Crystal record: Cr2P (I41/amd)

This crystal was modelled from Mo2P (I41/amd; itself made from Ti2N by substitution) by replacing Mo by Cr.

We optimised the atoms and lattice with plane-wave PBE in VASP, keeping the symmetry. We then ran LAK (VASP) on the result. For comparison we relaxed it with the machine-learned potential PET-OMat-S.

Computing times, on virtual CPUs of a shared server
Method | k-points | One run
PBE (VASP) | 11×11×11 | 3.7 min on 1 CPU
LAK (VASP) | 11×11×11 | 5.8 min on 4 CPUs
PET-OMat-S | n/a | under 1 s on 1 CPU
One run is the wall time to compute the 6-atom cell from scratch, at fixed geometry with those k-points, plus any analysis of its bands, orbitals and charges, which differs between methods.

A machine-learned potential finds that this structure, once disturbed, distorts and gains at least 454 meV per atom. The properties listed below are for a state without spin. A further run found that under PBEsol, which tends to favour moments less than PBE does, a magnetic state lies lower, so the missing moment very likely comes from the set-up. The formation energy's elemental references include orthorhombic P. The density of states is a broadened average over interpolated bands, and can be 20% or more from the value at the Fermi level itself. A review of the runs doubts the density of states, as the average over energy may be far from the value at the Fermi level itself, and can even change the other way.

The crystal is tetragonal (I41/amd). Its primitive cell in extended XYZ format, in Å:
6
Lattice="-2.2827 2.2827 3.65 2.2827 -2.2827 3.65 2.2827 2.2827 -3.65" pbc="T T T"
P 0 2.283 1.825
P 0 0 0
Cr 2.283 0 0.648
Cr 0 0 2.473
Cr 2.283 0 3.002
Cr 0 0 4.827

Property | PBE | PET-OMat-S | LAK
Formation energy (eV/atom) | 0.285 | 0.220 | n/a
Volume per atom (Å³) | 12.68 | 12.58 | n/a
Density of states at E_F (states/eV per atom) | 1.32 | n/a | 1.21

It has no band gap in PBE, and the states at the Fermi level are mainly Cr d.

At 0 K, PET-OMat-S finds it unstable, with imaginary vibration at the zone centre (down to 214i cm⁻¹). In PBE it is unstable against its elements, as long as it has no moment.